Relaxed structures from a DFT study of Sr on Si's site in Si2ON2 (Cmc21)

They can include metastable forms and reference structures, such as a clean host or a free molecule. Learned potentials proposed many of the starting structures, and made any amorphous part.

A periodic cell (N64O32Si63Sr, charge -2), relaxed in r2SCAN:
160
Lattice="-8.8846 0 9.712 8.8846 0 9.712 -8.8846 11.0019 0" pbc="T T T"
N -6.336 7.511 0.735
O -0.747 1.45 1.056
Si -7.345 10.192 2.344
Si -1.583 4.646 2.426
Si -6.029 7.443 2.415
Si -3.028 1.925 2.471
O -4.454 7.111 2.713
O -8.934 9.927 2.735
N 1.981 0.687 3.144
N -2.131 0.654 3.238
N -2.523 3.425 3.186
N -6.952 6.192 3.18
N -6.432 8.931 3.186
Si -1.607 0.823 4.847
Si 1.566 0.809 4.797
Si -5.996 3.587 4.811
Si -6.04 9.069 4.839
Si -2.862 3.593 4.864
Si -7.316 6.313 4.856
Si -1.565 6.341 4.857
Si -11.768 9.08 4.875
Si -2.88 9.098 4.898
O -0.017 1.11 5.031
O -4.43 3.957 5.087
O -8.887 6.64 5.122
O -4.461 9.385 5.126
N -6.295 2.062 5.501
N 2.467 2.041 5.616
N -2.438 2.109 5.628
N -6.949 4.795 5.607
N -1.939 4.839 5.618
N -6.394 7.553 5.609
N -2.488 7.578 5.631
N -10.865 10.33 5.645
N -6.956 10.312 5.604
Si -5.917 1.886 7.187
Si 2.836 1.892 7.281
Si -2.781 1.953 7.296
Si -7.301 4.613 7.288
Si -1.551 4.696 7.286
Si 1.587 4.664 7.276
Si -11.748 7.418 7.31
Si -6.038 7.399 7.28
Si -2.879 7.429 7.299
Si -10.476 10.17 7.307
Si -7.337 10.159 7.267
Si -1.57 10.202 7.365
O 4.416 1.58 7.515
O -4.342 1.703 7.5
O 0.015 4.396 7.515
O -4.458 7.103 7.526
O -8.904 9.824 7.521
O -8.892 4.275 7.558
N -6.754 0.588 7.67
N 1.917 0.656 8.05
N -6.365 3.38 8.043
N 2.442 3.388 8.04
N -6.968 6.148 8.028
N 1.976 6.147 8.035
N -6.436 8.905 8.027
N -1.919 0.681 8.07
N -2.367 3.422 8.072
N -10.815 6.177 8.066
N -1.962 6.185 8.057
N -11.39 8.927 8.069
N -2.515 8.933 8.069
Sr -7.864 1.414 9.495
Si 1.551 0.819 9.724
Si -5.813 3.618 9.716
Si -2.796 3.626 9.72
Si 2.775 3.598 9.714
Si 5.813 3.614 9.735
Si -10.491 6.301 9.749
Si -7.331 6.271 9.709
Si -1.553 6.341 9.726
Si 1.568 6.34 9.698
Si -6.086 9.046 9.7
Si -2.938 9.03 9.734
Si -14.983 9.104 9.707
Si -11.805 9.081 9.736
Si -1.602 0.837 9.751
O -4.299 4.226 9.765
Si 6.934 0.885 9.912
O 4.29 4.162 9.882
O 0.003 6.75 9.898
O -4.515 9.333 9.929
O -13.369 9.379 9.936
O -0.021 1.156 9.996
O -8.906 6.563 9.992
N 5.762 2.051 10.449
N -6.431 7.535 10.447
N -15.95 10.215 10.438
N -2.532 2.095 10.509
N 2.494 2.063 10.474
N -5.899 2.197 10.533
N -10.909 4.783 10.483
N -6.898 4.785 10.452
N -1.829 4.82 10.5
N 1.784 4.795 10.452
N -2.524 7.536 10.489
N -11.386 7.572 10.497
N -10.874 10.33 10.502
N -6.981 10.302 10.463
N -2.13 10.289 10.523
Si -5.891 1.92 12.144
Si -7.288 4.623 12.125
Si 1.531 4.696 12.143
Si -6.028 7.385 12.11
Si -7.338 10.149 12.144
Si -2.854 1.92 12.205
Si 2.795 1.924 12.17
Si -1.564 4.68 12.186
Si -11.77 7.428 12.171
Si -2.88 7.416 12.167
Si -10.459 10.168 12.166
Si -1.618 10.206 12.161
O -8.885 4.342 12.339
O -4.455 7.06 12.369
O -8.901 9.759 12.365
O -0.013 4.354 12.509
O 4.32 1.603 12.612
O -4.365 1.55 12.651
N -6.365 8.905 12.839
N -1.864 0.692 12.927
N 1.843 0.678 12.878
N -6.373 3.419 12.931
N -2.498 3.445 12.933
N 2.483 3.471 12.857
N -10.828 6.175 12.9
N -6.953 6.153 12.876
N -1.958 6.181 12.931
N -11.395 8.942 12.934
N -2.507 8.913 12.924
Si -6.026 9.02 14.521
Si -1.538 0.833 14.618
Si 1.584 0.79 14.596
Si -6.02 3.547 14.583
Si -2.873 3.573 14.609
Si -7.302 6.295 14.551
Si -1.578 6.328 14.602
O -8.872 6.649 14.807
O -4.464 9.382 14.812
O 0.022 1.175 14.899
O -4.447 3.873 14.87
N -7.061 10.181 15.183
N -6.945 4.793 15.32
N -6.342 7.505 15.291
N -2.472 2.074 15.373
N -1.953 4.82 15.365
N -2.489 7.576 15.354
N -10.849 10.343 15.388
Si -7.28 10.13 16.918
Si -2.89 1.923 17.038
Si -1.585 4.653 17.04
Si -5.996 7.393 16.984
O -4.424 7.054 17.237
O -8.881 9.901 17.274
N -6.407 8.868 17.716
N -2.564 3.443 17.795
N -1.969 0.712 17.87

A periodic cell (N64O32Si63Sr), relaxed in r2SCAN:
160
Lattice="-8.8846 0 9.712 8.8846 0 9.712 -8.8846 11.0019 0" pbc="T T T"
N -2.122 2.023 0.694
N -6.369 7.463 0.808
Si -2.722 1.877 2.338
Si -10.335 10.171 2.376
Si -7.213 10.208 2.4
Si -6.004 7.411 2.483
O -4.421 7.068 2.682
O -8.791 9.847 2.684
N -2.449 3.393 3.148
N -1.864 0.654 3.167
N 1.967 0.716 3.232
N -6.912 6.151 3.227
N -6.37 8.914 3.238
Si -2.867 3.541 4.818
Si -2.893 9.04 4.827
Si -11.734 9.079 4.813
Si -1.559 0.806 4.852
Si 1.573 0.847 4.883
Si -6.012 3.589 4.912
Si -7.3 6.342 4.886
Si -1.565 6.297 4.854
Si -6.027 9.087 4.889
O -4.426 3.885 5.113
O -8.879 6.663 5.105
O -4.444 9.39 5.129
O -0.008 1.183 5.156
N -2.582 2.007 5.589
N -1.914 4.765 5.586
N -2.519 7.53 5.592
N -10.799 10.295 5.604
N -6.464 2.112 5.693
N 2.494 2.092 5.656
N -6.917 4.849 5.655
N -6.402 7.589 5.658
N -6.938 10.34 5.651
Si -11.755 7.403 7.249
Si -1.623 10.107 7.203
Si -3.002 1.909 7.254
Si 2.895 1.931 7.311
Si -1.561 4.634 7.264
Si -7.316 4.743 7.326
Si 1.588 4.668 7.33
Si -2.888 7.388 7.271
Si -6.007 7.452 7.318
Si -10.456 10.168 7.276
Si -7.289 10.204 7.322
Si -6.292 1.991 7.4
O 4.466 1.581 7.53
O -8.884 4.4 7.522
O -4.45 7.054 7.537
O -4.633 1.578 7.604
O 0.01 4.309 7.558
O -8.88 9.941 7.59
N -7.464 0.777 8.043
N -2.53 3.399 8.002
N -10.843 6.164 8.023
N -1.931 6.155 8.017
N -11.329 8.892 8.019
N -2.559 8.914 7.999
N -2.093 0.652 8.05
N 1.966 0.707 8.078
N 2.554 3.443 8.076
N -6.446 3.51 8.113
N -6.945 6.242 8.08
N 1.955 6.174 8.079
N -6.34 8.975 8.078
O -8.445 1.123 9.14
Si 7.666 0.792 9.479
Si -1.577 0.834 9.691
Si 1.587 0.84 9.741
Si -11.608 3.501 9.685
Si 2.955 3.538 9.747
Si -2.881 3.625 9.68
Si -10.413 6.3 9.689
Si -1.546 6.318 9.69
Si -11.703 8.975 9.686
Si -2.789 9.118 9.689
Si -6.025 3.65 9.796
Si 1.6 6.262 9.755
Si -7.283 6.401 9.755
Si -14.969 8.97 9.786
Si -5.938 9.132 9.751
Sr -4.731 0.57 9.866
O -0.015 1.138 9.931
O -4.42 4.054 9.854
O -8.867 6.711 9.941
O -13.303 9.185 9.864
O 4.565 3.697 9.992
O 0.026 6.589 9.974
O -4.358 9.472 10.008
N -2.559 2.068 10.442
N -10.754 4.791 10.445
N -1.899 4.801 10.447
N -2.463 7.579 10.435
N -1.71 10.324 10.367
N 2.492 2.064 10.511
N 2.027 4.771 10.507
N -6.909 4.927 10.532
N -11.328 7.52 10.475
N -6.346 7.635 10.511
N -15.608 10.266 10.546
N -10.915 10.33 10.452
N -6.902 10.349 10.505
N -6.286 2.228 10.562
Si -10.41 4.657 12.131
Si -1.531 4.676 12.124
Si -11.74 7.386 12.137
Si -2.833 7.442 12.111
Si -10.466 10.17 12.127
O 4.556 1.582 12.214
Si -2.872 1.95 12.16
Si 2.954 1.902 12.161
Si -6.065 2.009 12.171
Si 1.626 4.638 12.178
Si -7.275 4.72 12.188
Si -5.989 7.461 12.188
Si -7.284 10.193 12.174
O -8.88 9.893 12.34
O -4.442 1.57 12.379
O 0.037 4.322 12.381
O -8.846 4.368 12.42
O -4.406 7.147 12.405
N -2.442 8.957 12.848
N -1.939 0.688 12.858
N 2.556 3.402 12.941
N -2.497 3.456 12.879
N -10.81 6.156 12.892
N -6.919 6.229 12.948
N -1.906 6.191 12.861
N -11.387 8.915 12.866
N 2.03 0.676 12.962
N -6.374 3.494 12.983
N -6.391 8.958 12.96
Si -1.58 0.809 14.537
Si -1.557 6.328 14.541
Si 1.579 0.837 14.623
Si -6.008 3.607 14.633
Si -2.868 3.584 14.558
Si -7.305 6.355 14.614
Si -6.009 9.117 14.635
O -0.01 1.117 14.771
O -8.888 6.647 14.841
O -4.418 9.422 14.806
O -4.425 3.917 14.859
N -10.838 10.286 15.249
N -2.511 2.054 15.275
N -1.923 4.816 15.293
N -2.509 7.558 15.283
N -6.923 4.852 15.381
N -6.4 7.605 15.371
N -6.908 10.364 15.447
Si -2.854 1.896 16.953
Si -1.566 4.671 16.964
Si -6.031 7.439 17.035
Si -7.449 10.143 17.092
O -4.446 7.131 17.237
O -8.977 9.644 17.187
N -1.924 0.63 17.636
N -2.45 3.398 17.707
N -6.433 8.938 17.807

A periodic cell (N64O32Si63Sr, charge +2), relaxed in r2SCAN:
160
Lattice="-8.8846 0 9.712 8.8846 0 9.712 -8.8846 11.0019 0" pbc="T T T"
O -0.163 0.869 0.666
N -6.44 7.717 0.732
Si -2.876 1.912 2.447
Si -1.561 4.67 2.415
Si -6.022 7.484 2.396
O -4.457 7.13 2.626
O -8.92 9.732 2.557
Si -7.389 10.18 2.566
N -6.965 6.248 3.124
N -1.94 0.658 3.195
N -2.47 3.429 3.174
N -6.394 8.955 3.227
N 1.854 0.641 3.338
Si -5.949 3.601 4.773
Si -2.846 3.595 4.846
Si -1.544 6.333 4.829
Si -7.328 6.379 4.787
Si -1.598 0.815 4.868
Si -5.998 9.085 4.903
Si 1.524 0.815 4.991
O -4.406 3.999 5.079
O -8.895 6.671 5.106
O -4.426 9.389 5.137
O -0.039 1.144 5.219
N -6.296 2.1 5.515
N -6.936 4.853 5.491
N -2.523 2.073 5.59
N 2.513 2.055 5.633
N -1.895 4.823 5.588
N -6.379 7.549 5.635
N -2.453 7.578 5.594
N -10.835 10.301 5.611
N -6.948 10.291 5.671
Si -7.297 4.698 7.108
Si -5.973 1.871 7.206
Si -2.848 1.929 7.268
Si 2.902 1.928 7.308
Si -1.516 4.677 7.255
Si 1.607 4.689 7.26
Si -11.802 7.448 7.27
Si -5.92 7.42 7.283
Si -2.791 7.428 7.265
Si -10.458 10.176 7.28
Si -7.327 10.152 7.329
Si -1.537 10.17 7.304
O -4.414 1.64 7.548
O 0.045 4.342 7.509
O -8.868 4.503 7.47
O -4.369 7.083 7.519
O 4.481 1.62 7.562
O -8.895 9.85 7.57
N -7.056 0.816 7.861
N -6.352 3.481 7.896
N -1.937 0.685 8.027
N 1.974 0.669 8.05
N -2.441 3.436 8.007
N 2.527 3.453 8.025
N -10.924 6.172 8.024
N -1.89 6.18 8.024
N 1.93 6.229 8.008
N -11.37 8.93 8.036
N -2.499 8.936 8.037
N -6.454 8.85 8.061
N -6.646 6.003 8.161
Sr -8.507 2.485 8.935
Si -5.804 4.444 9.178
Si -14.81 9.148 9.63
Si -1.567 0.846 9.696
Si 1.568 0.859 9.714
Si -2.794 3.603 9.667
Si 2.876 3.621 9.695
Si 5.996 3.561 9.717
Si -10.531 6.323 9.682
Si -1.547 6.329 9.704
Si -7.387 6.375 9.75
Si 1.567 6.399 9.681
Si -2.951 9.004 9.697
Si -11.7 9.095 9.706
Si -6.09 9.067 9.728
O -4.382 4.122 9.785
O -8.938 6.684 9.771
Si 7.226 0.699 9.853
O -0.003 1.218 9.943
O 4.45 3.982 9.901
O -4.52 9.312 9.909
O 0.004 6.714 9.97
O -13.269 9.442 9.952
N -2.549 2.08 10.438
N 2.521 2.099 10.444
N -10.792 4.794 10.44
N -6.97 4.796 10.392
N 1.964 4.89 10.433
N -2.545 7.51 10.449
N 6.302 2.05 10.466
N -1.87 4.803 10.453
N -11.382 7.575 10.466
N -6.45 7.559 10.495
N -2.156 10.237 10.527
N -10.785 10.334 10.463
N -6.984 10.33 10.458
N -6.054 0.764 10.575
N -15.434 10.615 10.689
Si -2.848 1.913 12.128
Si 2.879 1.941 12.12
Si -7.268 4.618 12.106
Si -1.539 4.661 12.135
Si 1.589 4.713 12.101
Si -11.757 7.438 12.14
Si -2.875 7.398 12.133
Si -1.624 10.14 12.138
Si -10.437 10.177 12.143
Si -7.32 10.185 12.143
Si -6.014 1.707 12.235
Si -6.01 7.416 12.155
O -8.855 4.338 12.286
O -4.422 1.532 12.398
O 4.439 1.599 12.43
O 0.032 4.348 12.393
O -4.447 7.062 12.363
O -8.879 9.818 12.409
N -6.387 3.314 12.798
N 2.553 3.488 12.824
N -1.91 0.691 12.888
N 1.922 0.712 12.856
N -2.485 3.421 12.875
N -6.898 6.12 12.868
N -10.825 6.183 12.871
N -1.933 6.168 12.881
N -11.392 8.949 12.892
N -6.375 8.932 12.871
N -2.512 8.894 12.913
Si 1.594 0.856 14.545
Si -6.016 3.533 14.528
Si -2.866 3.557 14.546
Si -7.286 6.312 14.542
Si -1.536 0.84 14.567
Si -1.588 6.342 14.551
Si -11.727 9.097 14.576
Si -6.032 9.099 14.55
Si -2.897 9.072 14.571
O -4.446 3.869 14.736
O 0.023 1.224 14.819
O -8.855 6.647 14.751
O -4.46 9.417 14.821
N -2.48 2.067 15.336
N -6.921 4.795 15.282
N -1.96 4.819 15.297
N -6.386 7.575 15.292
N -2.532 7.556 15.318
N -10.812 10.343 15.337
N -6.98 10.324 15.262
Si -2.828 1.892 17.013
Si -1.63 4.714 16.958
Si -6.049 7.488 16.97
Si -7.336 10.295 16.969
O -8.871 9.794 17.224
O -4.484 7.166 17.259
N -6.381 9.032 17.72
N -1.863 0.691 17.809
N -2.372 3.394 17.776

A periodic cell (N32O16Si31Sr, charge -2), relaxed in r2SCAN:
80
Lattice="8.8846 -5.5009 0 -8.8846 -5.5009 0 0 -5.5009 -9.712" pbc="T T T"
Si -3.01 -12.942 -9.67
Si -1.559 -10.242 -9.672
Si -2.826 -7.498 -9.692
O 4.557 -12.41 -9.644
O -4.522 -12.421 -9.536
Si 7.084 -10.224 -9.466
O 0.016 -9.907 -9.45
N 2.717 -14.325 -9.005
N 1.974 -11.692 -9.022
N 2.578 -8.957 -9.015
N 1.715 -6.29 -9.041
N -1.938 -11.773 -8.934
N -2.519 -9.017 -8.926
N 5.962 -9 -8.934
N -1.996 -6.302 -8.857
O -0.51 -15.25 -8.693
Si -5.964 -9.074 -7.395
Si 1.511 -6.256 -7.425
Si -1.529 -11.895 -7.264
Si 1.63 -11.838 -7.327
Si 2.813 -9.022 -7.313
Si -2.852 -9.137 -7.231
Si 5.895 -9.101 -7.21
Si -1.566 -6.348 -7.215
O 0.05 -12.203 -7.094
O -4.407 -9.445 -6.949
O -0.017 -6.578 -6.867
O 4.343 -9.34 -6.838
N 2.58 -13.052 -6.576
N -6.915 -10.282 -6.601
N 1.901 -10.301 -6.59
N 2.46 -7.505 -6.595
N -2.444 -13.117 -6.489
N -1.899 -10.382 -6.494
N 6.768 -10.389 -6.456
N -2.437 -7.649 -6.464
Si 2.903 -7.391 -4.958
Si 1.642 -10.181 -4.88
Si -5.982 -7.453 -4.909
Si 1.595 -4.67 -4.948
Si -1.506 -10.201 -4.821
Si -2.829 -7.474 -4.809
Si 6.053 -7.42 -4.819
Si -1.577 -4.7 -4.849
O 4.483 -7.043 -4.663
O 0.005 -4.378 -4.675
O 0.058 -9.847 -4.598
O -4.402 -7.166 -4.582
N 1.965 -11.73 -4.204
N 2.619 -8.911 -4.225
N 1.971 -6.17 -4.157
N -6.368 -8.953 -4.144
N 6.446 -8.932 -4.07
N -1.924 -6.21 -4.053
N -1.919 -11.683 -4.03
N -2.414 -8.965 -4.027
Si 2.961 -9.089 -2.53
Si -7.237 -6.277 -2.481
Si 1.653 -6.303 -2.488
Si 2.889 -3.552 -2.465
Si -2.833 -9.134 -2.364
Si -1.542 -6.375 -2.392
Si 7.397 -6.345 -2.355
Si -2.782 -3.598 -2.406
O 0.073 -12.175 -2.24
O -4.418 -9.443 -2.211
O 4.532 -9.37 -2.201
O 0.061 -6.721 -2.176
N 1.955 -10.253 -1.983
N -6.338 -7.554 -1.737
N 2.591 -7.534 -1.748
N 1.939 -4.793 -1.718
N -2.443 -7.624 -1.601
N 6.525 -7.631 -1.624
N -1.901 -4.872 -1.641
N -1.89 -10.343 -1.533
Sr 0.583 -8.861 -0.661
Si 3.025 -7.393 -0.031
Si 1.615 -4.663 -0.026
Si 2.762 -1.829 -0.018

A periodic cell (N32O16Si31Sr, charge +2), relaxed in HSE06:
80
Lattice="8.8846 -5.5009 0 -8.8846 -5.5009 0 0 -5.5009 -9.712" pbc="T T T"
Si -2.803 -12.964 -9.68
Si -1.639 -10.186 -9.709
Si 1.497 -10.015 -9.667
Si -2.933 -7.504 -9.708
O 4.353 -12.606 -9.608
O -0.066 -9.733 -9.606
O -4.365 -12.56 -9.538
Si 7.25 -10.332 -9.527
O -0.131 -15.674 -9.063
N 1.92 -11.573 -8.995
N -2.542 -14.471 -8.927
N -1.855 -11.724 -8.95
N -2.606 -9.003 -8.927
N 2.421 -8.757 -8.946
N 6.703 -11.778 -8.848
N -6.008 -10.248 -8.847
N -6.529 -11.373 -8.747
Si -1.506 -11.868 -7.26
Si 1.636 -11.847 -7.302
Si 2.856 -9.015 -7.275
Si -5.993 -9.281 -7.203
Si -2.863 -9.155 -7.229
Si 6.014 -9.086 -7.245
Si -1.646 -6.388 -7.24
Si 1.464 -6.29 -7.174
O 0.073 -12.205 -7.087
O 4.421 -9.334 -7.055
O -0.054 -6.772 -7.136
O -4.428 -9.551 -6.945
N 2.56 -13.163 -6.656
N 1.971 -10.32 -6.575
N -2.441 -13.09 -6.501
N -1.877 -10.361 -6.507
N 6.894 -10.369 -6.487
N -2.511 -7.652 -6.471
N 2.481 -7.508 -6.532
N 1.793 -4.799 -6.437
Si 1.629 -10.177 -4.879
Si -6.014 -7.477 -4.916
Si 2.924 -7.395 -4.878
Si -1.501 -10.198 -4.83
Si -2.875 -7.491 -4.814
Si 6.038 -7.396 -4.837
Si -1.638 -4.682 -4.826
Si 1.484 -4.64 -4.791
O 0.062 -9.823 -4.598
O -4.453 -7.209 -4.596
O 4.472 -6.996 -4.636
O -0.072 -4.369 -4.482
N 1.938 -11.74 -4.215
N 2.598 -8.921 -4.181
N -1.897 -11.69 -4.059
N -6.403 -8.956 -4.066
N 6.337 -8.927 -4.092
N -2.001 -6.201 -4.08
N 1.931 -6.167 -4.143
N -2.428 -8.971 -4.044
Si 2.897 -9.144 -2.491
Si -7.305 -6.283 -2.498
Si 1.557 -6.291 -2.535
Si -2.771 -9.142 -2.38
Si 7.381 -6.374 -2.39
Si -1.633 -6.293 -2.431
Si -2.887 -3.562 -2.425
Si 2.975 -3.545 -2.425
O -8.837 -6.761 -2.216
O -0.003 -6.493 -2.19
O -4.359 -9.38 -2.139
O 4.444 -9.323 -2.125
N 1.877 -10.278 -1.883
N 2.44 -7.547 -1.763
N -6.369 -7.552 -1.692
N -2.036 -4.841 -1.652
N -1.84 -10.359 -1.579
N -2.322 -7.644 -1.619
N 6.417 -7.589 -1.638
N 2.231 -4.957 -1.534
Sr 0.299 -8.68 -0.962
Si 2.997 -6.581 -0.49
Si -5.916 -7.341 -0.072

A periodic cell (N32O16Si31Sr), relaxed in HSE06:
80
Lattice="8.8846 -5.5009 0 -8.8846 -5.5009 0 0 -5.5009 -9.712" pbc="T T T"
Si 2.868 -12.841 -9.593
Sr -4.696 -10.47 -9.556
Si 1.514 -10.17 -9.647
Si 2.844 -7.539 -9.598
O -4.349 -12.957 -9.538
O 4.468 -12.365 -9.519
O -0.082 -9.829 -9.537
N 7.139 -11.688 -9.073
N -2.115 -14.492 -9.013
N -2.057 -11.656 -8.988
N -2.598 -8.9 -8.995
N 1.89 -11.632 -8.859
N 2.658 -14.283 -8.847
N -6.607 -11.722 -8.821
N 2.415 -8.993 -8.846
Si 6.101 -9.134 -7.386
Si -1.461 -6.317 -7.351
Si -1.619 -11.826 -7.308
Si -2.887 -9.022 -7.276
Si 1.698 -6.3 -7.286
Si 1.546 -11.8 -7.195
O 4.502 -9.425 -7.214
Si 2.888 -9.091 -7.2
Si -6.068 -8.991 -7.226
O 0.092 -6.627 -7.086
O -0.05 -12.096 -7.037
O -4.446 -9.377 -6.991
N -2.542 -13.103 -6.594
N -1.988 -10.312 -6.582
N 6.984 -10.34 -6.558
N -2.463 -7.519 -6.578
N -6.918 -10.29 -6.454
N 2.41 -13.032 -6.385
N 1.99 -10.326 -6.392
N 2.497 -7.603 -6.414
Si -1.64 -10.21 -4.902
Si 5.914 -7.478 -4.923
Si -2.897 -7.414 -4.903
Si -1.606 -4.683 -4.871
Si 2.78 -7.411 -4.755
Si 1.536 -4.624 -4.814
Si 1.516 -10.162 -4.748
Si -6.061 -7.364 -4.74
O -0.08 -9.919 -4.625
O -4.459 -7.072 -4.609
O 4.376 -7.147 -4.552
O -0.056 -4.304 -4.58
N -2.021 -11.743 -4.196
N -2.566 -8.952 -4.176
N 6.231 -9.001 -4.139
N -1.961 -6.197 -4.123
N -6.456 -8.877 -4.016
N 2.303 -8.866 -3.953
N 1.905 -6.121 -4.024
N 1.941 -11.62 -3.91
Si -2.901 -9.117 -2.499
Si 7.199 -6.427 -2.531
Si -1.637 -6.309 -2.451
Si -3.112 -3.598 -2.474
Si 1.526 -6.238 -2.358
Si 2.832 -3.526 -2.365
Si 2.506 -9.014 -2.26
Si -7.502 -6.358 -2.284
O -4.47 -9.349 -2.19
O -0.153 -1.369 -2.214
O 4.158 -9.442 -2.104
O -0.068 -6.45 -2.125
N -1.988 -10.397 -1.802
N -2.433 -7.639 -1.728
N 6.218 -7.604 -1.74
N -2.209 -4.85 -1.665
N 1.342 -10.231 -1.616
N -6.438 -7.53 -1.57
N 2.377 -7.485 -1.554
N 1.941 -4.765 -1.592
O 0.391 -9.925 -0.54
Si -1.26 -10.23 -0.251
Si -2.734 -7.568 -0.051
Si -1.634 -4.644 -0.044
Si -2.884 -1.82 -0.046

A periodic cell (N32O16Si31Sr, charge -2), relaxed in HSE06:
80
Lattice="8.8846 -5.5009 0 -8.8846 -5.5009 0 0 -5.5009 -9.712" pbc="T T T"
Si -3.104 -12.862 -9.674
Si -1.568 -10.201 -9.66
Si -2.8 -7.416 -9.709
O -4.638 -12.399 -9.561
Si 7.003 -10.06 -9.462
O 0.025 -9.975 -9.441
N 2.01 -11.767 -9.003
N 2.558 -9.023 -9.011
N -6.034 -8.907 -8.963
N 1.63 -6.378 -9.031
N -2.048 -11.693 -8.918
N -2.47 -8.924 -8.91
N 5.844 -8.907 -8.92
N 6.807 -11.658 -8.845
O -0.615 -15.012 -8.715
Si -5.913 -9.141 -7.354
Si 1.485 -6.333 -7.398
Si 1.613 -11.916 -7.336
Si -1.548 -11.85 -7.275
Si 2.801 -9.089 -7.314
Si -2.831 -9.09 -7.223
Si 5.866 -9.03 -7.199
Si -1.619 -6.275 -7.214
O 0.02 -12.207 -7.125
O -4.361 -9.473 -6.886
O -0.069 -6.554 -6.889
O 4.331 -9.34 -6.809
N 2.54 -13.14 -6.568
N -6.877 -10.373 -6.595
N 1.911 -10.379 -6.595
N 2.406 -7.586 -6.583
N -2.48 -13.046 -6.481
N -1.853 -10.321 -6.49
N 6.763 -10.311 -6.451
N -2.485 -7.58 -6.466
Si 2.9 -7.463 -4.951
Si 1.644 -10.242 -4.902
Si -6.015 -7.54 -4.915
Si 1.6 -4.772 -4.941
Si -1.487 -10.141 -4.814
Si -2.87 -7.428 -4.807
Si 6.068 -7.362 -4.804
Si -1.571 -4.665 -4.849
O 4.473 -7.072 -4.661
O 0.024 -4.448 -4.688
O 0.088 -9.826 -4.581
O -4.455 -7.198 -4.573
N 1.882 -11.827 -4.257
N 2.648 -8.999 -4.227
N -6.374 -9.048 -4.149
N 6.562 -8.842 -4.065
N 1.945 -6.274 -4.138
N -1.904 -11.617 -4.005
N -2.402 -8.905 -4.025
N -2.007 -6.143 -4.048
Si 3.1 -9.141 -2.558
Si 1.562 -6.453 -2.469
Si -7.096 -6.354 -2.538
Si 2.85 -3.691 -2.468
Si -2.877 -9.069 -2.37
Si -1.608 -6.343 -2.388
Si -2.635 -3.474 -2.399
Si 7.457 -6.2 -2.33
O 0.176 -11.723 -2.168
O -4.44 -9.474 -2.242
O 4.67 -8.978 -2.242
O -0.037 -6.753 -2.215
N -6.281 -5.068 -1.982
N -6.491 -7.738 -1.726
N 2.418 -7.732 -1.712
N 1.945 -4.948 -1.707
N 6.766 -7.562 -1.573
N -2.583 -7.541 -1.615
N -1.901 -4.822 -1.631
N -1.935 -10.243 -1.513
Sr 0.986 -9.736 -0.496
Si 3.001 -7.489 -0.056
O 4.541 -6.967 -0.119
Si 1.617 -4.762 -0.019
Si 2.691 -1.914 -0.033

A periodic cell (N32O16Si31Sr, charge -1, net moment 1 μB), relaxed in HSE06:
80
Lattice="8.8846 -5.5009 0 -8.8846 -5.5009 0 0 -5.5009 -9.712" pbc="T T T"
Si -2.916 -12.952 -9.673
Si -1.557 -10.226 -9.676
Si -2.861 -7.515 -9.695
O 4.514 -12.474 -9.613
O -4.45 -12.457 -9.542
Si 7.154 -10.279 -9.484
O 0.016 -9.87 -9.473
N 2.609 -14.351 -8.997
N 1.958 -11.68 -9.014
N 2.546 -8.919 -9.001
N 1.757 -6.435 -8.989
N -1.896 -11.763 -8.934
N -2.529 -9.024 -8.924
N 6.107 -8.993 -8.929
N -2.042 -6.319 -8.851
O -0.345 -15.441 -8.827
Si -5.996 -9.059 -7.395
Si -1.529 -11.883 -7.253
Si 1.621 -11.837 -7.318
Si 2.829 -9.031 -7.294
Si 1.503 -6.275 -7.314
Si -2.878 -9.143 -7.233
Si 5.939 -9.102 -7.218
Si -1.588 -6.37 -7.218
O 0.047 -12.19 -7.069
O -4.439 -9.446 -6.983
O 4.374 -9.351 -6.908
O -0.029 -6.652 -6.904
N 2.564 -13.052 -6.561
N -6.931 -10.289 -6.591
N 1.911 -10.299 -6.581
N 2.47 -7.522 -6.562
N -2.443 -13.115 -6.487
N -1.921 -10.38 -6.49
N 6.819 -10.382 -6.469
N -2.465 -7.653 -6.463
Si 1.623 -10.181 -4.876
Si -5.983 -7.439 -4.898
Si 2.913 -7.411 -4.915
Si 1.601 -4.669 -4.925
Si -1.521 -10.202 -4.821
Si -2.842 -7.476 -4.807
Si 6.06 -7.429 -4.817
Si -1.566 -4.701 -4.846
O 0.015 -4.393 -4.656
O 0.044 -9.848 -4.601
O -4.408 -7.155 -4.569
O 4.488 -7.077 -4.647
N 1.956 -11.72 -4.186
N 2.589 -8.924 -4.185
N -6.357 -8.95 -4.144
N 6.448 -8.939 -4.069
N -1.929 -6.21 -4.061
N 1.995 -6.166 -4.145
N -1.915 -11.69 -4.035
N -2.425 -8.966 -4.027
Si 2.936 -9.12 -2.49
Si -7.258 -6.275 -2.474
Si 1.671 -6.292 -2.481
Si 2.913 -3.56 -2.475
Si -2.814 -9.147 -2.363
Si -1.537 -6.355 -2.408
Si 7.393 -6.365 -2.362
Si -2.805 -3.604 -2.408
O 0.067 -12.212 -2.225
O -4.401 -9.422 -2.185
O 4.512 -9.388 -2.199
O 0.07 -6.665 -2.2
N 1.931 -10.275 -1.889
N -6.316 -7.552 -1.753
N 2.554 -7.556 -1.728
N 1.97 -4.789 -1.708
N -2.378 -7.641 -1.603
N 6.495 -7.633 -1.628
N -1.919 -4.873 -1.64
N -1.871 -10.358 -1.546
Sr 0.476 -8.748 -0.748
Si 2.888 -1.894 -0.081
Si 2.978 -7.426 -0.012
Si 1.601 -4.662 -0.029
